Computed properties of NbPtNi (Imm2)

This crystal was built from VPtNi (Imm2; itself made from VNi2 by substitution) by replacing V by Nb.

The geometry is from PBEsol (VASP, 500 eV cutoff) under symmetry constraints. Values from the machine-learned potential MACE-MPA-0 and RPBE (GPAW) follow a separate relaxation.

Computing times, on virtual CPUs of a shared server
Method | k-points | One run
PBEsol (VASP) | 15×15×15 | not given
RPBE (GPAW) | 15×15×15 | 5.9 min on 8 CPUs
r2SCAN (GPAW) | 15×15×15 | 16 min on 8 CPUs
MACE-MPA-0 | n/a | under 1 s on 1 CPU
One run is the wall time to compute the 3-atom cell from scratch, at fixed geometry with those k-points, plus any analysis of its bands, orbitals and charges, which differs between methods.

The density of states is a broadened average over interpolated bands, and can be 20% or more from the value at the Fermi level itself. The properties listed below are for a state with no moment on Ni. The Fermi velocity is from interpolated bands, which at times puts it 10 to 20% too low.

Property | Method and value
Formation energy (eV/atom) | PBEsol gives −0.523, MACE-MPA-0 gives −0.506, RPBE gives −0.497
Volume per atom (Å³) | PBEsol gives 14.16, MACE-MPA-0 gives 14.77, RPBE gives 14.93
Bulk modulus (GPa) | MACE-MPA-0 gives 218
Density of states at E_F (states/eV per atom) | PBEsol gives 0.69, RPBE gives 0.74
Shear modulus (GPa) | MACE-MPA-0 gives 81
Debye temperature from elasticity (K) | MACE-MPA-0 gives 341
Highest phonon at Γ (cm⁻¹) | MACE-MPA-0 gives 195
Mean Fermi velocity (10⁵ m/s) | PBEsol gives 4.5, RPBE gives 4.2

It has no band gap in PBEsol, and the states at the Fermi level are mainly Ni d and Nb d.

At 0 K, local-orbital LDA in the program SIESTA finds no imaginary vibration at the zone centre.

The crystal is orthorhombic (Imm2). Its primitive cell in fractional coordinates:
a, b, c = 2.767, 3.747, 4.714 Å; α, β, γ = 113.42°, 107.07°, 90°
Nb 0.0044 0.0044 0.0087
Ni 0.6656 0.6656 0.3312
Pt 0.33 0.33 0.66